Relaxed structures: Ga2AsP

Films of Ga2AsP with (010) faces were cut to different thicknesses. Each has the bulk's composition, and bare surfaces. Indices refer to the conventional cell of the ordered crystal (Cm). On the hexagonal axes of the simpler crystal in which As and P aren't told apart, (010) is of the type {11-20}. The in-plane lattice was held at the bulk's, and all atoms relaxed.

Ga2AsP (Cm), relaxed in PBEsol (VASP):
{"group": "Cm", "cell": {"a": 6.769, "b": 11.725, "c": 6.441, "beta": 90.0}, "sites": [["As", "2a", 0.1691, 0.5, 0.6262], ["As", "4b", 0.4989, 0.1681, 0.1265], ["Ga", "2a", 0.009, 0, 0.4938], ["Ga", "2a", 0.1762, 0.5, 0.0063], ["Ga", "4b", 0.1625, 0.1621, 0.9929], ["Ga", "4b", 0.4949, 0.1713, 0.507], ["P", "2a", 0.0033, 0, 0.1258], ["P", "4b", 0.1649, 0.1652, 0.6256]]}

The (010) surface of Ga2AsP (Cm), 5.9 Å film, relaxed in PBEsol (VASP):
12
Lattice="6.4409 0 0 -0.0001 6.7687 0 0 0 17.0179" pbc="T T F"
As 5.612 5.497 6.284
P 2.37 1.274 6.408
Ga 3.344 6.012 6.893
Ga 0.174 0.817 6.951
Ga 3.127 2.118 8.509
P 5.539 2.252 8.509
As 2.303 4.476 8.509
Ga 6.249 4.567 8.509
Ga 0.174 0.817 10.067
Ga 3.344 6.012 10.125
P 2.37 1.274 10.61
As 5.612 5.497 10.734

The (010) surface of Ga2AsP (Cm), 11.7 Å film, relaxed in PBEsol (VASP):
24
Lattice="6.4409 0 0 -0.0001 6.7687 0 0 0 22.8805" pbc="T T F"
As 5.648 5.529 6.267
P 2.403 1.234 6.449
Ga 0.226 0.791 7.044
Ga 3.413 6.011 6.984
Ga 6.335 4.5 8.392
Ga 3.2 2.165 8.462
P 5.582 2.257 8.499
As 2.354 4.473 8.524
P 2.364 1.145 10.435
Ga 6.433 1.179 10.44
As 5.578 5.652 10.434
Ga 3.122 5.676 10.539
Ga 3.122 2.292 12.342
As 5.578 2.267 12.446
P 2.364 4.53 12.445
Ga 6.433 4.563 12.441
As 2.354 1.089 14.356
Ga 3.2 5.549 14.419
P 5.582 5.641 14.381
Ga 6.335 1.115 14.488
Ga 0.226 4.176 15.836
Ga 3.413 2.627 15.897
P 2.403 4.618 16.431
As 5.648 2.145 16.613

The (010) surface of Ga2AsP (Cm), 17.6 Å film, relaxed in PBEsol (VASP):
36
Lattice="6.4409 0 0 -0.0001 6.7687 0 0 0 28.7431" pbc="T T F"
As 5.663 5.521 6.26
P 2.42 1.231 6.451
Ga 0.239 0.786 7.029
Ga 3.429 6.006 6.979
Ga 6.349 4.499 8.39
Ga 3.214 2.161 8.466
P 5.597 2.255 8.479
As 2.37 4.472 8.526
P 2.381 1.147 10.446
Ga 0.009 1.17 10.409
As 5.598 5.644 10.438
Ga 3.142 5.679 10.538
Ga 3.14 2.293 12.36
As 5.592 2.275 12.403
P 2.379 4.526 12.444
Ga 0.012 4.556 12.453
As 2.379 1.118 14.372
Ga 6.374 1.066 14.372
Ga 3.231 5.59 14.372
P 5.601 5.623 14.372
As 5.592 2.275 16.34
P 2.379 4.526 16.299
Ga 0.012 4.556 16.291
Ga 3.14 2.293 16.383
Ga 3.142 5.679 18.206
P 2.381 1.147 18.298
Ga 0.009 1.17 18.334
As 5.598 5.644 18.305
As 2.37 4.472 20.217
Ga 3.214 2.161 20.277
P 5.597 2.255 20.264
Ga 6.349 4.499 20.354
Ga 0.239 0.786 21.715
Ga 3.429 6.006 21.764
P 2.42 1.231 22.292
As 5.663 5.521 22.483
